Crystal record: Nb2WTiC4 (R3m)

The starting structure is that of ZrNb2VC4 (R3m), with Zr replaced by Ti and V replaced by W.

Our DFT code relaxed the cell in r2SCAN, with our DFT code's soft PAW datasets, plane waves to 500 eV, Gaussian smearing of 0.1 eV. A copy was also relaxed with PBEsol (our DFT code) and the machine-learned potential PET-OMAD-S.

Computing times, on virtual CPUs of a shared Intel Xeon server
Method | k-points | One run
r2SCAN (our DFT code) | 13×13×13 | 3.1 min on 4 CPUs
r2SCAN (VASP) | 13×13×13 | not given
PBEsol (our DFT code) | 13×13×13 | 88 s on 2 CPUs
r2SCAN+D3(BJ) (our DFT code) | 13×13×13 | 2.5 min on 1 CPU
HSE06 (our DFT code) | 12×12×12 | 2.1 min on 16 CPUs
PET-OMAD-S | n/a | under 1 s on 1 CPU
One run is the wall time to compute the 8-atom cell from scratch, at fixed geometry with those k-points, plus any analysis of its bands, orbitals and charges, which differs between methods.

The formation energy's elemental references include diamond-cubic C. The density of states is a broadened average over interpolated bands, and can be 20% or more from the value at the Fermi level itself.

The crystal is trigonal (R3m). Its primitive cell in JSON:
{"lattice_angstrom": [[-3.1182, 0.0, 0.0], [1.5591, -2.7005, 0.0], [1.5591, 0.9002, 10.2001]], "species": ["C", "C", "C", "C", "Ti", "Nb", "Nb", "W"], "fractional": [[0.9956, 0.4978, 0.4934], [0.5001, 0.2501, 0.7502], [0.0048, 0.0024, 0.0073], [0.5, 0.75, 0.25], [0.2478, 0.1239, 0.3717], [0.7484, 0.8742, 0.6226], [0.2507, 0.6253, 0.876], [0.7525, 0.3763, 0.1288]]}

At 0 K, PBEsol finds no imaginary vibration at the zone centre, though PET-OMAD-S finds it unstable, with imaginary vibration in a supercell of 32 atoms (down to 112i cm⁻¹).

Property | r2SCAN | PBEsol | PET-OMAD-S
Formation energy (eV/atom) | −0.597 | −0.551 | −0.544
Volume per atom (Å³) | 10.74 | 10.53 | 10.53
Bulk modulus (GPa) | n/a | 323 | 284
Density of states at E_F (states/eV per atom) | 0.34 | 0.35 | n/a
Shear modulus (GPa) | n/a | 214 | 148

It has no band gap in r2SCAN, and the states at the Fermi level are mainly Nb d and W d. It has none in HSE06 either.